Relaxed structures: ZrTi2Nb6

Films of ZrTi2Nb6 were cut with (001), (100) or (110) faces. Each has the bulk's composition, and bare surfaces. Indices refer to the conventional cell of the ordered crystal (C2/m). The in-plane lattice was held at the bulk's, and all atoms relaxed.

ZrTi2Nb6 (C2/m), relaxed in r2SCAN+SOC:
{"group": "C2/m", "cell": {"a": 9.968, "b": 4.66, "c": 7.306, "beta": 103.62}, "sites": [["Nb", "4i", 0.0636, 0.5, 0.3405], ["Nb", "4i", 0.1742, 0.5, 0.9907], ["Nb", "4i", 0.2215, 0, 0.3385], ["Ti", "4i", 0.1152, 0, 0.6604], ["Zr", "2a", 0, 0, 0]]}

The (001) surface of ZrTi2Nb6 (C2/m), 14.0 Å film, relaxed in r2SCAN:
18
Lattice="4.6604 0 0 -2.3302 4.9841 0 0 0 24.7575" pbc="T T F"
Nb 0 3.303 6.526
Ti 2.33 4.938 6.503
Nb 2.33 1.803 6.632
Nb 0 4.921 8.732
Zr 0 1.666 8.825
Nb 2.33 3.414 8.857
Nb 0 0.018 11.232
Nb 2.33 1.607 11.238
Ti 0 3.383 11.25
Nb 2.33 0.033 13.525
Ti 0 1.652 13.508
Nb 2.33 3.429 13.519
Nb 2.33 1.622 15.901
Zr 0 3.37 15.932
Nb 0 0.114 16.025
Nb 2.33 3.233 18.126
Nb 0 1.732 18.231
Ti 2.33 0.097 18.255

The (001) surface of ZrTi2Nb6 (C2/m), 14.0 Å film, relaxed in PBEsol:
18
Lattice="4.6139 0 0 -2.3069 4.9419 0 0 0 24.7575" pbc="T T F"
Nb 0 3.292 6.611
Ti 2.307 4.906 6.574
Nb 2.307 1.784 6.694
Nb 0 4.901 8.801
Zr 0 1.657 8.874
Nb 2.307 3.385 8.907
Nb 0 0.005 11.245
Nb 2.307 1.604 11.247
Ti 0 3.364 11.262
Nb 2.307 0.046 13.513
Ti 0 1.629 13.495
Nb 2.307 3.389 13.51
Nb 2.307 1.608 15.851
Zr 0 3.335 15.884
Nb 0 0.092 15.957
Nb 0 1.701 18.147
Nb 2.307 3.209 18.064
Ti 2.307 0.087 18.183

The (001) surface of ZrTi2Nb6 (C2/m), 14.0 Å film, relaxed in r2SCAN+SOC:
18
Lattice="4.6604 0 0 -2.3302 4.9842 0 0 0 24.7575" pbc="T T F"
Nb 0 3.302 6.526
Ti 2.33 4.936 6.502
Nb 2.33 1.8 6.631
Nb 0 4.92 8.732
Zr 0 1.664 8.825
Nb 2.33 3.412 8.857
Nb 0 0.019 11.233
Nb 2.33 1.607 11.237
Ti 0 3.383 11.25
Nb 2.33 0.033 13.525
Ti 0 1.652 13.508
Nb 2.33 3.428 13.52
Nb 2.33 1.623 15.901
Zr 0 3.371 15.933
Nb 0 0.115 16.025
Nb 2.33 3.236 18.126
Nb 0 1.733 18.232
Ti 2.33 0.1 18.255

The (100) surface of ZrTi2Nb6 (C2/m), 9.6 Å film, relaxed in r2SCAN:
18
Lattice="7.305 0 0 0 4.6604 0 0 0 22.0971" pbc="T T F"
Nb 3.085 2.33 6.772
Nb 0.793 0 7.191
Ti 5.749 2.33 7.616
Nb 3.479 0 8.077
Zr 1.144 2.33 8.659
Nb 6.167 0 9.187
Ti 3.867 2.33 9.607
Nb 1.577 0 10.262
Nb 6.48 2.33 10.763
Nb 4.314 0 11.334
Nb 1.911 2.33 11.835
Ti 6.927 0 12.491
Nb 4.627 2.33 12.91
Zr 2.344 0 13.438
Nb 0.009 2.33 14.021
Ti 5.045 0 14.481
Nb 2.696 2.33 14.906
Nb 0.403 0 15.325

The (100) surface of ZrTi2Nb6 (C2/m), 9.6 Å film, relaxed in PBEsol:
18
Lattice="7.188 0 0 0 4.6139 0 0 0 22.0971" pbc="T T F"
Nb 3.027 2.307 6.794
Nb 0.84 0 7.209
Ti 5.657 2.307 7.615
Nb 3.467 0 8.109
Zr 1.133 2.307 8.687
Nb 6.08 0 9.191
Ti 3.825 2.307 9.629
Nb 1.552 0 10.262
Nb 6.385 2.307 10.764
Nb 4.236 0 11.333
Nb 1.88 2.307 11.835
Ti 6.796 0 12.468
Nb 4.541 2.307 12.906
Zr 2.3 0 13.41
Nb 7.154 2.307 13.989
Ti 4.963 0 14.483
Nb 2.593 2.307 14.888
Nb 0.406 0 15.303

The (100) surface of ZrTi2Nb6 (C2/m), 9.6 Å film, relaxed in r2SCAN+SOC:
18
Lattice="7.305 0 0 0 4.6604 0 0 0 22.0971" pbc="T T F"
Nb 3.093 2.33 6.773
Nb 0.787 0 7.193
Ti 5.751 2.33 7.614
Nb 3.476 0 8.078
Zr 1.144 2.33 8.658
Nb 6.167 0 9.188
Ti 3.865 2.33 9.606
Nb 1.577 0 10.261
Nb 6.478 2.33 10.768
Nb 4.316 0 11.33
Nb 1.912 2.33 11.836
Ti 6.929 0 12.491
Nb 4.627 2.33 12.909
Zr 2.345 0 13.439
Nb 0.013 2.33 14.019
Ti 5.043 0 14.483
Nb 2.702 2.33 14.904
Nb 0.395 0 15.324

The (110) surface of ZrTi2Nb6 (C2/m), 8.3 Å film, relaxed in r2SCAN:
18
Lattice="7.305 -0.0069 0 -1.168 5.3765 0 0 0 20.7961" pbc="T T F"
Nb 5.035 0.254 6.835
Nb -0.753 4.658 7.183
Nb 2.1 3.783 7.547
Ti 4.643 2.899 8.073
Zr 0.036 1.912 8.236
Ti 2.784 0.9 8.766
Nb 5.406 0.007 9.306
Nb -0.408 4.475 9.7
Nb 2.315 3.509 10.104
Nb 4.985 2.521 10.692
Nb 0.403 1.562 11.096
Nb 3.061 0.646 11.49
Ti 4.516 5.13 12.03
Zr -0.042 4.125 12.56
Ti 2.657 3.13 12.723
Nb 5.199 2.247 13.249
Nb 0.747 1.379 13.613
Nb 3.432 0.399 13.961

The (110) surface of ZrTi2Nb6 (C2/m), 8.3 Å film, relaxed in PBEsol:
18
Lattice="7.188 0.0004 0 -1.144 5.3325 0 0 0 20.7961" pbc="T T F"
Nb 4.981 0.241 6.853
Nb -0.725 4.62 7.201
Nb 2.042 3.792 7.561
Ti 4.559 2.881 8.036
Zr 0.039 1.897 8.257
Ti 2.739 0.907 8.792
Nb 5.32 0.004 9.319
Nb -0.394 4.434 9.718
Nb 2.277 3.486 10.122
Nb 4.911 2.503 10.674
Nb 0.394 1.554 11.078
Nb 3.012 0.652 11.477
Ti 4.449 5.082 12.004
Zr -0.039 4.092 12.539
Ti 2.629 3.108 12.76
Nb 5.147 2.197 13.236
Nb 0.725 1.369 13.595
Nb 3.352 0.416 13.943

The (110) surface of ZrTi2Nb6 (C2/m), 8.3 Å film, relaxed in r2SCAN+SOC:
18
Lattice="7.305 -0.0062 0 -1.1675 5.3767 0 0 0 20.7961" pbc="T T F"
Nb 5.035 0.256 6.834
Nb -0.753 4.659 7.182
Nb 2.1 3.784 7.546
Ti 4.642 2.901 8.072
Zr 0.035 1.912 8.236
Ti 2.783 0.901 8.765
Nb 5.406 0.008 9.307
Nb -0.408 4.475 9.701
Nb 2.315 3.509 10.104
Nb 4.985 2.522 10.692
Nb 0.402 1.562 11.096
Nb 3.061 0.646 11.489
Ti 4.516 5.13 12.031
Zr -0.041 4.125 12.56
Ti 2.658 3.13 12.724
Nb 5.2 2.247 13.25
Nb 0.748 1.378 13.614
Nb 3.432 0.398 13.962
